Relaxed structures: HfN

Biaxial strain was applied to HfN in the (111) plane. Positive strain is tensile. The atoms and the rest of the lattice relaxed, so that the only stress is the imposed one.

HfN (Fm-3m), relaxed in r2SCAN+D3(BJ)-ATM+SOC (our DFT code):
{"group": "Fm-3m", "cell": {"a": 4.515}, "sites": [["Hf", "4a", 0, 0, 0], ["N", "4b", 0, 0, 0.5]]}

HfN (Fm-3m), -1% biaxial strain in the (111) plane, relaxed in r2SCAN (our DFT code):
{"group": "R-3m", "cell": {"a": 3.168, "c": 7.906}, "sites": [["Hf", "3a", 0, 0, 0], ["N", "3b", 0, 0, 0.5]]}

HfN (Fm-3m), -1% biaxial strain in the (111) plane, relaxed in PBEsol (our DFT code):
{"group": "R-3m", "cell": {"a": 3.151, "c": 7.867}, "sites": [["Hf", "3a", 0, 0, 0], ["N", "3b", 0, 0, 0.5]]}

HfN (Fm-3m), -1% biaxial strain in the (111) plane, relaxed in LDA (GPAW):
{"group": "R-3m", "cell": {"a": 3.127, "c": 7.809}, "sites": [["Hf", "3a", 0, 0, 0], ["N", "3b", 0, 0, 0.5]]}

HfN (Fm-3m), -1% biaxial strain in the (111) plane, relaxed in r2SCAN+D3(BJ)-ATM+SOC (our DFT code):
{"group": "R-3m", "cell": {"a": 3.161, "c": 7.89}, "sites": [["Hf", "3a", 0, 0, 0], ["N", "3b", 0, 0, 0.5]]}

HfN (Fm-3m), -1% biaxial strain in the (111) plane, relaxed in HSE06 (our DFT code):
{"group": "R-3m", "cell": {"a": 3.165, "c": 7.91}, "sites": [["Hf", "3a", 0, 0, 0], ["N", "3b", 0, 0, 0.5]]}

HfN (Fm-3m), +1% biaxial strain in the (111) plane, relaxed in r2SCAN (our DFT code):
{"group": "R-3m", "cell": {"a": 3.232, "c": 7.773}, "sites": [["Hf", "3a", 0, 0, 0], ["N", "3b", 0, 0, 0.5]]}

HfN (Fm-3m), +1% biaxial strain in the (111) plane, relaxed in PBEsol (our DFT code):
{"group": "R-3m", "cell": {"a": 3.215, "c": 7.731}, "sites": [["Hf", "3a", 0, 0, 0], ["N", "3b", 0, 0, 0.5]]}

HfN (Fm-3m), +1% biaxial strain in the (111) plane, relaxed in LDA (GPAW):
{"group": "R-3m", "cell": {"a": 3.19, "c": 7.669}, "sites": [["Hf", "3a", 0, 0, 0], ["N", "3b", 0, 0, 0.5]]}

HfN (Fm-3m), +1% biaxial strain in the (111) plane, relaxed in r2SCAN+D3(BJ)-ATM+SOC (our DFT code):
{"group": "R-3m", "cell": {"a": 3.225, "c": 7.754}, "sites": [["Hf", "3a", 0, 0, 0], ["N", "3b", 0, 0, 0.5]]}

HfN (Fm-3m), +1% biaxial strain in the (111) plane, relaxed in HSE06 (our DFT code):
{"group": "R-3m", "cell": {"a": 3.229, "c": 7.762}, "sites": [["Hf", "3a", 0, 0, 0], ["N", "3b", 0, 0, 0.5]]}

HfN (Fm-3m), +2% biaxial strain in the (111) plane, relaxed in r2SCAN (our DFT code):
{"group": "R-3m", "cell": {"a": 3.264, "c": 7.712}, "sites": [["Hf", "3a", 0, 0, 0], ["N", "3b", 0, 0, 0.5]]}

HfN (Fm-3m), +2% biaxial strain in the (111) plane, relaxed in PBEsol (our DFT code):
{"group": "R-3m", "cell": {"a": 3.247, "c": 7.667}, "sites": [["Hf", "3a", 0, 0, 0], ["N", "3b", 0, 0, 0.5]]}

HfN (Fm-3m), +2% biaxial strain in the (111) plane, relaxed in LDA (GPAW):
{"group": "R-3m", "cell": {"a": 3.222, "c": 7.604}, "sites": [["Hf", "3a", 0, 0, 0], ["N", "3b", 0, 0, 0.5]]}

HfN (Fm-3m), +2% biaxial strain in the (111) plane, relaxed in MS-PBEl (VASP):
{"group": "R-3m", "cell": {"a": 3.256, "c": 7.683}, "sites": [["Hf", "3a", 0, 0, 0], ["N", "3b", 0, 0, 0.5]]}

HfN (Fm-3m), +2% biaxial strain in the (111) plane, relaxed in r2SCAN+D3(BJ)-ATM+SOC (our DFT code):
{"group": "R-3m", "cell": {"a": 3.256, "c": 7.694}, "sites": [["Hf", "3a", 0, 0, 0], ["N", "3b", 0, 0, 0.5]]}

HfN (Fm-3m), +2% biaxial strain in the (111) plane, relaxed in HSE06 (our DFT code):
{"group": "R-3m", "cell": {"a": 3.261, "c": 7.704}, "sites": [["Hf", "3a", 0, 0, 0], ["N", "3b", 0, 0, 0.5]]}

HfN (Fm-3m), +2% biaxial strain in the (111) plane, other dimensions held, relaxed in r2SCAN (our DFT code):
{"group": "R-3m", "cell": {"a": 3.264, "c": 7.838}, "sites": [["Hf", "3a", 0, 0, 0], ["N", "3b", 0, 0, 0.5]]}

HfN (Fm-3m), +2% biaxial strain in the (111) plane, other dimensions held, relaxed in PBEsol (our DFT code):
{"group": "R-3m", "cell": {"a": 3.247, "c": 7.797}, "sites": [["Hf", "3a", 0, 0, 0], ["N", "3b", 0, 0, 0.5]]}

HfN (Fm-3m), +2% biaxial strain in the (111) plane, other dimensions held, relaxed in LDA (GPAW):
{"group": "R-3m", "cell": {"a": 3.222, "c": 7.738}, "sites": [["Hf", "3a", 0, 0, 0], ["N", "3b", 0, 0, 0.5]]}

HfN (Fm-3m), +2% biaxial strain in the (111) plane, other dimensions held, relaxed in r2SCAN+D3(BJ)-ATM+SOC (our DFT code):
{"group": "R-3m", "cell": {"a": 3.256, "c": 7.82}, "sites": [["Hf", "3a", 0, 0, 0], ["N", "3b", 0, 0, 0.5]]}

HfN (Fm-3m), +2% biaxial strain in the (111) plane, other dimensions held, relaxed in HSE06 (our DFT code):
{"group": "R-3m", "cell": {"a": 3.261, "c": 7.831}, "sites": [["Hf", "3a", 0, 0, 0], ["N", "3b", 0, 0, 0.5]]}
